Relaxed structures: CoPtCu

Biaxial strain was applied to CoPtCu in the (0001) plane. Positive strain is tensile. The atoms and the rest of the lattice relaxed, so that the only stress is the imposed one.

CoPtCu (P3m1), -1.6% biaxial strain in the (0001) plane, spin-polarized, relaxed in PBEsol (GPAW):
{"group": "P3m1", "cell": {"a": 2.597, "c": 6.369}, "sites": [["Co", "1a", 0, 0, 0.3253], ["Cu", "1b", "1/3", "2/3", 0.0123], ["Pt", "1c", "2/3", "1/3", 0.6623]]}

CoPtCu (P3m1), -0.8% biaxial strain in the (0001) plane, spin-polarized, relaxed in PBEsol (GPAW):
{"group": "P3m1", "cell": {"a": 2.618, "c": 6.331}, "sites": [["Co", "1a", 0, 0, 0.3254], ["Cu", "1b", "1/3", "2/3", 0.0123], ["Pt", "1c", "2/3", "1/3", 0.6623]]}

CoPtCu (P3m1), +0.8% biaxial strain in the (0001) plane, spin-polarized, relaxed in PBEsol (GPAW):
{"group": "P3m1", "cell": {"a": 2.66, "c": 6.253}, "sites": [["Co", "1a", 0, 0, 0.3257], ["Cu", "1b", "1/3", "2/3", 0.012], ["Pt", "1c", "2/3", "1/3", 0.6622]]}

CoPtCu (P3m1), +1.6% biaxial strain in the (0001) plane, spin-polarized, relaxed in PBEsol (GPAW):
{"group": "P3m1", "cell": {"a": 2.681, "c": 6.215}, "sites": [["Co", "1a", 0, 0, 0.3259], ["Cu", "1b", "1/3", "2/3", 0.0119], ["Pt", "1c", "2/3", "1/3", 0.6622]]}

CoPtCu (P3m1), +1.6% biaxial strain in the (0001) plane, other dimensions held, spin-polarized, relaxed in PBEsol (GPAW):
{"group": "P3m1", "cell": {"a": 2.681, "c": 6.292}, "sites": [["Co", "1a", 0, 0, 0.3263], ["Cu", "1b", "1/3", "2/3", 0.0118], ["Pt", "1c", "2/3", "1/3", 0.6618]]}
